Trigonal Sr2ScFe3O9 from first principles

Sr2ScFe3O9 was modelled from Sr2LaFe3O9 (P-3m1) by replacing La by Sc.

How was it computed?
VASP relaxed the cell in r2SCAN, with PBE PAW potentials (O, Sc_sv, Fe, Sr_sv), a 520 eV cutoff, Gaussian smearing of 0.1 eV. That geometry also served for the hybrid HSE06 (VASP).

Computing times, on virtual CPUs of a shared Intel Xeon server
Method | k-points | One run
r2SCAN (VASP) | 7×7×5 | not given
r2SCAN (GPAW) | 7×7×5 | 13 min on 8 CPUs
TM (VASP) | 7×7×5 | not given
HSE06 (VASP) | 4×4×3 | not given
PBEsol+DMFT (w2dynamics) | 8×8×6 | not given
One run is the wall time to compute the 15-atom cell from scratch, at fixed geometry with those k-points, plus any analysis of its bands, orbitals and charges, which differs between methods. DMFT's k-points and times are for primitive cells, which can have fewer atoms, and one run covers its bands and all the iterations of its loop.

A machine-learned potential finds that this structure, once disturbed, distorts and gains at least 109 meV per atom. r2SCAN tends to overstate a metal's moments. The density of states is a broadened average over interpolated bands, and can be 20% or more from the value at the Fermi level itself. Bulk Sr2ScFe3O9 was computed with parallel spins. At its relaxed geometry under PBEsol, the lower of two antiparallel starts ends about 245 meV per magnetic atom higher, and no other order was tried. That test may not hold for r2SCAN, which finds much larger moments.

What does the calculation predict?
Formation energy (eV/atom): r2SCAN gives −2.273
Spin moment per atom (μB): r2SCAN gives 0.78, HSE06 gives 0.87
Volume per atom (Å³): r2SCAN gives 10.95
Density of states within 0.4 eV of E_F (states/eV per atom): r2SCAN gives 0.24

It has no band gap in r2SCAN, and the states at the Fermi level are mainly Fe d. Dynamical mean-field theory (PBEsol+DMFT in w2dynamics; U = 7.2 eV and J = 0.82 eV on Fe d; a static U of 8 eV on O p) describes the paramagnet at 600 K. Such results depend on U and J, and some true Mott insulators stay metals. The paramagnet is a bad metal, in which d electrons of Fe scatter too strongly to form quasiparticles, so it has no mass enhancement. It has unscreened d moments of up to 4.0 μB.

What is known of its stability?
At 0 K, the machine-learned potential CHGNet 0.3.0 finds it unstable, with imaginary vibration at the zone centre (down to 299i cm⁻¹).

Where are the atoms?
The crystal is trigonal (P-3m1). Its primitive cell in POSCAR format:
Sr2ScFe3O9
1.0
5.3943 0 0
-2.6971 4.6716 0
0 0 6.5182
O Fe Sr Sc
9 3 2 1
Direct
0.5 0 0
0 0.5 0
0.5 0.5 0
0.1608 0.8392 0.6816
0.8392 0.1608 0.3184
0.1608 0.3215 0.6816
0.8392 0.6785 0.3184
0.6785 0.8392 0.6816
0.3215 0.1608 0.3184
0 0 0.5
0.3333 0.6667 0.8352
0.6667 0.3333 0.1648
0.3333 0.6667 0.3308
0.6667 0.3333 0.6692
0 0 0